Ag4Au5Cu (P2/m)

Ag4Au5Cu was modelled from Ag9Cu (P2/m) by replacing 55.6% of the Ag by Au in an ordered pattern.

Our DFT code relaxed the cell in r2SCAN, with our DFT code's soft PAW datasets, plane waves to 500 eV, Gaussian smearing of 0.1 eV. A copy was also relaxed with the hybrid HSE06 (our DFT code), PBEsol (our DFT code) and the machine-learned potential PET-OMat-S.

Computing times, on virtual CPUs of a shared AMD EPYC server
Method | k-points | One run
r2SCAN (our DFT code) | 5×12×4 | 1.9 min on 1 CPU
r2SCAN (VASP) | 5×12×4 | not given
PBEsol (our DFT code) | 5×12×4 | 69 s on 1 CPU
MS-B86bl (VASP) | 5×12×4 | not given
r2SCAN+SOC (our DFT code) | 5×12×4 | 79 s on 6 CPUs
HISS (our DFT code) | 5×11×4 | 66 s on 8 CPUs
HSE06 (our DFT code) | 5×11×4 | 62 s on 8 CPUs
PET-OMat-S | n/a | under 1 s on 1 CPU
One run is the wall time to compute the 10-atom cell from scratch, at fixed geometry with those k-points, plus any analysis of its bands, orbitals and charges, which differs between methods.

HSE06 tends to make a metal's bands too wide and its moments too large, so a GGA is often nearer to measurement. The density of states is a broadened average over interpolated bands, and can be 20% or more from the value at the Fermi level itself. The k-mesh alone can make changes of about 3% in the density of states, so its trend here is hardly resolved.

The crystal is monoclinic (P2/m). Its primitive cell in POSCAR format:
Ag4Au5Cu
1.0
7.0905 0 0.1455
0 2.9009 0
-2.0279 0 8.1499
Cu Au Ag
1 5 4
Direct
0 0 0
0.5 0.5 0.5
0.1104 0.5 0.2839
0.8896 0.5 0.7161
0.2746 0.5 0.9051
0.7254 0.5 0.0949
0.191 0 0.5961
0.809 0 0.4039
0.4206 0 0.1959
0.5794 0 0.8041

At 0 K, PBEsol finds no imaginary vibration at the zone centre.

Formation energy (eV/atom): r2SCAN gives −0.061, HSE06 gives −0.058, PBEsol gives −0.047, PET-OMat-S gives −0.063
Volume per atom (Å³): r2SCAN gives 16.85, HSE06 gives 17.04, PBEsol gives 16.30, PET-OMat-S gives 17.29
Bulk modulus (GPa): PET-OMat-S gives 112
Density of states within 0.4 eV of E_F (states/eV per atom): r2SCAN gives 0.25, HSE06 gives 0.21, PBEsol gives 0.26

It has no band gap in r2SCAN. It has none in HISS or HSE06 either. The force field EAM disagrees on the bulk modulus, giving 142 GPa.